Relaxed structures: In4SnS8

In In4SnS8, one S atom in 16 (next to 2 In and 1 Sn) was replaced by P or Sb. All runs used one cell of 26 atoms, in which the atoms and the lattice relaxed.

In4SnS8 (R3m), relaxed in PBEsol (GPAW):
{"group": "R3m", "cell": {"a": 7.54, "c": 18.428}, "sites": [["In", "3a", 0, 0, 0.6298], ["In", "9b", 0.1799, 0.3599, 0.8305], ["S", "3a", 0, 0, 0.248], ["S", "3a", 0, 0, 0.7636], ["S", "9b", 0.0065, 0.5033, 0.7467], ["S", "9b", 0.1792, 0.3584, 0.581], ["Sn", "3a", 0, 0, 0.0091]]}

P substituting for S (next to 2 In and 1 Sn) in In4SnS8 (R3m), 1 in 16, spin-polarized, relaxed in PBEsol (GPAW):
26
Lattice="3.7768 6.5416 0 3.7447 -6.5231 0.023 -0.0487 -4.333 -12.325" pbc="T T T"
Sn 3.773 2.183 -12.141
S 3.717 -8.738 -10.825
S 1.825 -5.415 -10.812
S 5.649 -5.391 -10.825
S 3.718 -2.147 -10.542
In 1.698 -3.336 -9.283
In 5.739 -3.313 -9.294
In 3.738 0.197 -9.283
S 3.713 -4.184 -7.765
S 5.48 -1.123 -7.765
S 2.026 -1.17 -7.728
S 3.712 2.218 -7.735
In 3.724 -6.511 -6.864
Sn 3.757 -2.169 -5.98
S 1.854 -3.223 -4.661
S 3.719 0.006 -4.661
P 5.633 -3.252 -4.639
S 3.721 -6.509 -4.389
In 3.709 -4.177 -3.1
In 1.999 -1.154 -3.144
In 5.472 -1.123 -3.1
S 3.722 -2.149 -1.556
S 1.733 1.004 -1.568
S 5.795 1.015 -1.564
S 3.774 4.539 -1.568
In 3.756 2.193 -0.683

Sb substituting for S (next to 2 In and 1 Sn) in In4SnS8 (R3m), 1 in 16, spin-polarized, relaxed in PBEsol (GPAW):
26
Lattice="3.7965 6.5758 0 3.666 -6.5004 -0.0061 -0.0344 -4.364 -12.473" pbc="T T T"
Sn 3.796 2.192 -12.264
S 3.635 -8.735 -10.975
S 5.586 -5.357 -10.975
S 1.823 -5.436 -10.932
S 3.677 -2.123 -10.692
In 1.695 -3.352 -9.415
In 5.681 -3.28 -9.449
In 3.751 0.208 -9.415
S 3.678 -4.19 -7.904
S 5.468 -1.09 -7.904
S 3.73 2.23 -7.858
S 2.034 -1.174 -7.83
In 3.666 -6.5 -6.979
Sn 3.75 -2.165 -6.113
Sb 6.01 -3.47 -4.793
S 1.801 -3.22 -4.707
S 3.689 0.05 -4.707
S 3.603 -6.464 -4.485
In 1.93 -1.114 -3.225
In 3.648 -4.137 -3.086
In 5.407 -1.091 -3.086
S 3.614 -2.087 -1.594
S 1.707 1.009 -1.556
S 5.741 1.069 -1.59
S 3.776 4.593 -1.556
In 3.713 2.24 -0.694
